Crystal record: Cs3RbSe12 (P1)

This crystal was modelled from CsS3 (P-1) by replacing S by Se, then replacing 25% of the Cs by Rb in an ordered pattern.

Structure relaxed by HSE06 in the program VASP. Also run on that structure: G0W0@r2SCAN (VASP). Relaxed separately: r2SCAN (VASP).

Computing times, on virtual CPUs of a shared Intel Xeon server
Method | k-points | One run
HSE06 (VASP) | 3×2×1 | 6.1 min on 6 CPUs
r2SCAN (VASP) | 6×3×2 | 5 min on 8 CPUs
MS-B86bl (VASP) | 6×3×2 | 6.7 min on 4 CPUs
HSEsol (VASP) | 3×2×1 | 4 min on 8 CPUs
G0W0@r2SCAN (VASP) | 3×2×1 | 26 min on 16 CPUs
One run is the wall time to compute the 16-atom cell from scratch, at fixed geometry with those k-points, plus any analysis of its bands, orbitals and charges, which differs between methods. Semilocal runs correct the energies, forces and stresses of HSE06 (VASP) for a coarse k-mesh, and a single run's time leaves them out.

The G0W0@r2SCAN gap is rough, as its basis and k-mesh aren't fully converged. The HSE06 k-mesh is coarse, which can put its gap about 0.1 eV off.

Triclinic, P1 (No. 1), with a = 4.983 Å, b = 10.193 Å, c = 11.824 Å, α = 86.6°, β = 84.0°, γ = 88.8°
Se (0.146, 0.0132, 0.7106), (0.854, 0.9872, 0.2879), (0.363, 0.2158, 0.1422), (0.637, 0.7860, 0.8626), (0.329, 0.9635, 0.8832), (0.672, 0.0395, 0.1157), (0.411, 0.6001, 0.8217), (0.591, 0.3992, 0.1876), (0.445, 0.3542, 0.6430), (0.556, 0.6435, 0.3513), (0.458, 0.1366, 0.5893), (0.536, 0.8619, 0.4043)
Rb (0.039, 0.3324, 0.4079)
Cs (0.966, 0.6671, 0.5911), (0.130, 0.6796, 0.1180), (0.870, 0.3200, 0.8836)

At 0 K, the machine-learned potential PET-OMat-S finds no imaginary vibration in a supercell of 32 atoms.

Method | Band gap (eV) | Formation energy (eV/atom) | Volume per atom (Å³) | Harmonic-mean electron mass (m_e)
HSE06 | 1.98 | −0.595 | 37.26 | n/a
G0W0@r2SCAN | 2.47 | n/a | n/a | n/a
r2SCAN | 1.18 | −0.643 | 35.74 | 1.043

In HSE06 the gap is nearly direct; the conduction edge is mainly Se p.